Magnetic moments of LuCo4As2 (Pmn21)

The starting structure is that of LuNi4P2 (P42/mnm), with Ni replaced by Co, and P replaced by As.

Method
VASP relaxed the atoms and the lattice in PBE, with PBE PAW potentials (Co, As, Lu_3), a 520 eV cutoff, Gaussian smearing of 0.1 eV and 7×4×2 k-points along the computed cell's own vectors. The spins are collinear and spin–orbit coupling is left out, so no moment has an orbital part. An atom's moment is the part within a sphere round it, so the atoms' moments needn't add up to the cell's. In a test, such moments on V to Ni lay typically 0.2 to 0.4 μB from measured ordered moments. In a test, a search of spin orders like the one below ended with antiparallel spins for three in four known antiferromagnets, and with parallel ones for seven in eight ferromagnets.

Computing times, on virtual CPUs of a shared server
Method | k-points | Work | Runs | Total CPU time
PBE (VASP) | 7×4×2 | 1 cell of 28 atoms, relaxed | 7 | 9.7 h
A total includes any relaxation, mostly from another method's geometry, and further runs for band edges, spin states, other properties or references, whose cells and meshes can differ.

The relaxed crystal lies within 0.1 Å of the higher symmetry P42/mnm. In a test of crystals so near a higher symmetry, about one in twenty had stopped over 1 meV per atom short of its minimum. The PBE formation energy is against the pure elements, each relaxed by the same method, and has no fitted corrections. In a test on known compounds, such values lay typically 0.05 eV per atom from measured enthalpies, and over 0.18 in one case of ten. It doesn't show whether the crystal is stable against other compounds.

Structure
The crystal is orthorhombic (Pmn21). Its 28-atom cell in POSCAR format:
LuCo4As2
1.0
0 0 3.6862
7.1855 0 0
0 14.3964 0
Co As Lu
16 8 4
Direct
0.5 0.1522 0.2909
0.5 0.8466 0.2096
0 0.3466 0.0404
0 0.6522 0.4591
0.5 0.5817 0.0759
0.5 0.4183 0.4234
0 0.0817 0.1741
0 0.9183 0.3266
0.5 0.1522 0.7909
0.5 0.8466 0.7096
0 0.3466 0.5404
0 0.6522 0.9591
0.5 0.5817 0.5759
0.5 0.4183 0.9234
0 0.0817 0.6741
0 0.9183 0.8266
0.5 0.7215 0.361
0.5 0.2792 0.1396
0 0.7792 0.1104
0 0.2215 0.389
0.5 0.7215 0.861
0.5 0.2792 0.6396
0 0.7792 0.6104
0 0.2215 0.889
0 0.5006 0.2493
0.5 0.0006 0.0007
0 0.5006 0.7493
0.5 0.0006 0.5007

Spin moments in μB, in the same order of atoms:
PBE: 0.79 0.63 0.63 −0.79 0.68 −0.75 0.68 0.75 −0.79 −0.63 −0.63 0.79 −0.68 0.75 −0.68 −0.75 0.00 0.00 0.00 0.00 0.00 0.00 0.00 0.00 −0.01 −0.01 0.01 0.01

Results
Property | Method and value
Net spin moment of the 28-atom cell | PBE gives 0.00 μB
Formation energy | PBE gives −0.488 eV/atom
Volume | PBE gives 13.62 Å³ per atom

In PBE the state given has antiparallel spins that cancel, and no gap or one of under 0.1 eV. Its spins started with sizes of 2.5 μB on Co. The cell was doubled to hold this order. The crystal was first relaxed from a start with parallel spins, and two other patterns of signs were then tried at that geometry. The lower lay 2 meV per atom of Co below the first state, so it was relaxed in its turn and is the one given. The first had parallel spins, with a net moment of 9.69 μB for this cell. So small a difference leaves the true order open. The relaxation kept the symmetry of the atoms and their starting spins. Any distortions of under 0.02 Å were then averaged out. The crystal started in the space group P42/mnm and ended in Pmn21. That change may belong to this one state at 0 K, and need not be seen in a sample.